Relaxed structures: Cu5NiSn2

A uniaxial stress strained Cu5NiSn2 along [001]. Positive strain is tensile. Indices refer to the conventional cell of the ordered crystal (Pmm2). The atoms and the rest of the lattice relaxed, so that the only stress is the imposed one.

Cu5NiSn2 (Pmm2), relaxed in r2SCAN (VASP):
{"group": "Pmm2", "cell": {"a": 4.294, "b": 5.338, "c": 4.8}, "sites": [["Cu", "1b", 0, 0.5, 0.6959], ["Cu", "2g", 0, 0.2449, 0.148], ["Cu", "2h", 0.5, 0.246, 0.8482], ["Ni", "1c", 0.5, 0, 0.325], ["Sn", "1a", 0, 0, 0.6451], ["Sn", "1d", 0.5, 0.5, 0.3417]]}

Cu5NiSn2 (Pmm2), relaxed in PBEsol (VASP):
{"group": "Pmm2", "cell": {"a": 4.269, "b": 5.312, "c": 4.783}, "sites": [["Cu", "1b", 0, 0.5, 0.6969], ["Cu", "2g", 0, 0.2452, 0.1483], ["Cu", "2h", 0.5, 0.2464, 0.8483], ["Ni", "1c", 0.5, 0, 0.3226], ["Sn", "1a", 0, 0, 0.6442], ["Sn", "1d", 0.5, 0.5, 0.3432]]}

Cu5NiSn2 (Pmm2), relaxed in LDA (CP2K):
{"group": "Pmm2", "cell": {"a": 4.222, "b": 5.283, "c": 4.742}, "sites": [["Cu", "1b", 0, 0.5, 0.6993], ["Cu", "2g", 0, 0.2448, 0.1491], ["Cu", "2h", 0.5, 0.2463, 0.848], ["Ni", "1c", 0.5, 0, 0.3189], ["Sn", "1a", 0, 0, 0.6442], ["Sn", "1d", 0.5, 0.5, 0.3433]]}

Cu5NiSn2 (Pmm2), -1.2% uniaxial strain along [001], relaxed in r2SCAN (VASP):
{"group": "Pmm2", "cell": {"a": 4.311, "b": 5.363, "c": 4.742}, "sites": [["Cu", "1b", 0, 0.5, 0.6932], ["Cu", "2g", 0, 0.2457, 0.1499], ["Cu", "2h", 0.5, 0.2455, 0.8465], ["Ni", "1c", 0.5, 0, 0.3264], ["Sn", "1a", 0, 0, 0.6479], ["Sn", "1d", 0.5, 0.5, 0.3397]]}

Cu5NiSn2 (Pmm2), -1.2% uniaxial strain along [001], relaxed in PBEsol (VASP):
{"group": "Pmm2", "cell": {"a": 4.287, "b": 5.336, "c": 4.726}, "sites": [["Cu", "1b", 0, 0.5, 0.6934], ["Cu", "2g", 0, 0.2462, 0.1499], ["Cu", "2h", 0.5, 0.2459, 0.8469], ["Ni", "1c", 0.5, 0, 0.3247], ["Sn", "1a", 0, 0, 0.6471], ["Sn", "1d", 0.5, 0.5, 0.3412]]}

Cu5NiSn2 (Pmm2), -1.2% uniaxial strain along [001], relaxed in LDA (CP2K):
{"group": "Pmm2", "cell": {"a": 4.239, "b": 5.307, "c": 4.686}, "sites": [["Cu", "1b", 0, 0.5, 0.6954], ["Cu", "2g", 0, 0.2458, 0.1507], ["Cu", "2h", 0.5, 0.2456, 0.8466], ["Ni", "1c", 0.5, 0, 0.3214], ["Sn", "1a", 0, 0, 0.6472], ["Sn", "1d", 0.5, 0.5, 0.3412]]}

Cu5NiSn2 (Pmm2), +1.2% uniaxial strain along [001], relaxed in r2SCAN (VASP):
{"group": "Pmm2", "cell": {"a": 4.276, "b": 5.319, "c": 4.858}, "sites": [["Cu", "1b", 0, 0.5, 0.7005], ["Cu", "2g", 0, 0.244, 0.1465], ["Cu", "2h", 0.5, 0.2465, 0.8494], ["Ni", "1c", 0.5, 0, 0.3222], ["Sn", "1a", 0, 0, 0.6422], ["Sn", "1d", 0.5, 0.5, 0.3434]]}

Cu5NiSn2 (Pmm2), +1.2% uniaxial strain along [001], relaxed in PBEsol (VASP):
{"group": "Pmm2", "cell": {"a": 4.251, "b": 5.293, "c": 4.841}, "sites": [["Cu", "1b", 0, 0.5, 0.7011], ["Cu", "2g", 0, 0.2444, 0.1469], ["Cu", "2h", 0.5, 0.2469, 0.8494], ["Ni", "1c", 0.5, 0, 0.3199], ["Sn", "1a", 0, 0, 0.6413], ["Sn", "1d", 0.5, 0.5, 0.345]]}

Cu5NiSn2 (Pmm2), +1.2% uniaxial strain along [001], relaxed in LDA (CP2K):
{"group": "Pmm2", "cell": {"a": 4.202, "b": 5.263, "c": 4.8}, "sites": [["Cu", "1b", 0, 0.5, 0.7039], ["Cu", "2g", 0, 0.2439, 0.1477], ["Cu", "2h", 0.5, 0.2469, 0.8492], ["Ni", "1c", 0.5, 0, 0.3154], ["Sn", "1a", 0, 0, 0.6412], ["Sn", "1d", 0.5, 0.5, 0.3455]]}

Cu5NiSn2 (Pmm2), +2.4% uniaxial strain along [001], relaxed in r2SCAN (VASP):
{"group": "Pmm2", "cell": {"a": 4.258, "b": 5.302, "c": 4.915}, "sites": [["Cu", "1b", 0, 0.5, 0.7045], ["Cu", "2g", 0, 0.2433, 0.1453], ["Cu", "2h", 0.5, 0.247, 0.8505], ["Ni", "1c", 0.5, 0, 0.3194], ["Sn", "1a", 0, 0, 0.6395], ["Sn", "1d", 0.5, 0.5, 0.3451]]}

Cu5NiSn2 (Pmm2), +2.4% uniaxial strain along [001], relaxed in PBEsol (VASP):
{"group": "Pmm2", "cell": {"a": 4.231, "b": 5.276, "c": 4.898}, "sites": [["Cu", "1b", 0, 0.5, 0.7055], ["Cu", "2g", 0, 0.2436, 0.1456], ["Cu", "2h", 0.5, 0.2473, 0.8505], ["Ni", "1c", 0.5, 0, 0.3168], ["Sn", "1a", 0, 0, 0.6385], ["Sn", "1d", 0.5, 0.5, 0.347]]}

Cu5NiSn2 (Pmm2), +2.4% uniaxial strain along [001], relaxed in LDA (CP2K):
{"group": "Pmm2", "cell": {"a": 4.183, "b": 5.246, "c": 4.857}, "sites": [["Cu", "1b", 0, 0.5, 0.7085], ["Cu", "2g", 0, 0.2432, 0.1465], ["Cu", "2h", 0.5, 0.2474, 0.8504], ["Ni", "1c", 0.5, 0, 0.3117], ["Sn", "1a", 0, 0, 0.6382], ["Sn", "1d", 0.5, 0.5, 0.3478]]}

Cu5NiSn2 (Pmm2), +2.4% uniaxial strain along [001], other dimensions held, relaxed in r2SCAN (VASP):
{"group": "Pmm2", "cell": {"a": 4.294, "b": 5.338, "c": 4.915}, "sites": [["Cu", "1b", 0, 0.5, 0.7043], ["Cu", "2g", 0, 0.2433, 0.1455], ["Cu", "2h", 0.5, 0.2464, 0.85], ["Ni", "1c", 0.5, 0, 0.3205], ["Sn", "1a", 0, 0, 0.6402], ["Sn", "1d", 0.5, 0.5, 0.3438]]}

Cu5NiSn2 (Pmm2), +2.4% uniaxial strain along [001], other dimensions held, relaxed in PBEsol (VASP):
{"group": "Pmm2", "cell": {"a": 4.269, "b": 5.312, "c": 4.898}, "sites": [["Cu", "1b", 0, 0.5, 0.7055], ["Cu", "2g", 0, 0.2435, 0.1458], ["Cu", "2h", 0.5, 0.2468, 0.8501], ["Ni", "1c", 0.5, 0, 0.3178], ["Sn", "1a", 0, 0, 0.6391], ["Sn", "1d", 0.5, 0.5, 0.3458]]}

Cu5NiSn2 (Pmm2), +2.4% uniaxial strain along [001], other dimensions held, relaxed in LDA (CP2K):
{"group": "Pmm2", "cell": {"a": 4.221, "b": 5.283, "c": 4.857}, "sites": [["Cu", "1b", 0, 0.5, 0.7087], ["Cu", "2g", 0, 0.2429, 0.1467], ["Cu", "2h", 0.5, 0.247, 0.8501], ["Ni", "1c", 0.5, 0, 0.3123], ["Sn", "1a", 0, 0, 0.6388], ["Sn", "1d", 0.5, 0.5, 0.3467]]}
